Computed properties of U2Hf (P6/mmm)

U2Hf was derived from U2Ti (P6/mmm) by replacing Ti by Nb, then replacing Nb by Hf.

Method
Structure relaxed by r2SCAN in our DFT code. Relaxed separately: the hybrid HSE06 (our DFT code) and PBEsol (our DFT code).

Computing times, on virtual CPUs of a shared AMD EPYC server
Method | k-points | One run
r2SCAN (our DFT code) | 9×9×12 | 47 s on 1 CPU
r2SCAN (VASP) | 9×9×12 | not given
PBEsol (our DFT code) | 9×9×12 | 24 s on 1 CPU
rMS-RPBEl (VASP) | 9×9×12 | not given
LAK (VASP) | 9×9×12 | not given
HSE03 (our DFT code) | 7×7×10 | 86 s on 4 CPUs
HSE06 (our DFT code) | 7×7×10 | 93 s on 4 CPUs
One run is the wall time to compute the 3-atom cell from scratch, at fixed geometry with those k-points, plus any analysis of its bands, orbitals and charges, which differs between methods.

A machine-learned potential finds that this structure, once disturbed, distorts and gains at least 39 meV per atom. Spin-orbit coupling is strong in a 5f shell, and a method leaves it out unless its name or settings say otherwise. Spin-orbit coupling splits 5f bands by about 1 eV, so the gaps, masses and densities of states of a method without it are rough. HSE06 tends to make a metal's bands too wide and its moments too large, so a GGA is often nearer to measurement. The density of states is a broadened average over interpolated bands, and can be 20% or more from the value at the Fermi level itself.

Properties
Property | Method and value
Formation energy (eV/atom) | r2SCAN gives 0.083, HSE06 gives 0.095, PBEsol gives 0.092
Volume per atom (Å³) | r2SCAN gives 20.32, HSE06 gives 20.37, PBEsol gives 19.58
Bulk modulus (GPa) | PBEsol gives 130
Density of states at E_F (states/eV per atom) | r2SCAN gives 1.56, HSE06 gives 0.96, PBEsol gives 1.76

It has no band gap in r2SCAN, and the states at the Fermi level are mainly U f. It has none in HSE03 or HSE06 either. The machine-learned potential PET-OMat-S disagrees on the bulk modulus, giving 97 GPa.

Stability
At 0 K, PBEsol finds no imaginary vibration at the zone centre, though the machine-learned potential PET-OMat-S finds it unstable, with imaginary vibration in a supercell of 48 atoms (down to 96i cm⁻¹). In r2SCAN it is unstable against its elements.

Structure
The crystal is hexagonal (P6/mmm). Its primitive cell in POSCAR format:
U2Hf
1.0
4.9137 0 0
-2.4568 4.2554 0
0 0 2.915
Hf U
1 2
Direct
0 0 0
0.3333 0.6667 0.5
0.6667 0.3333 0.5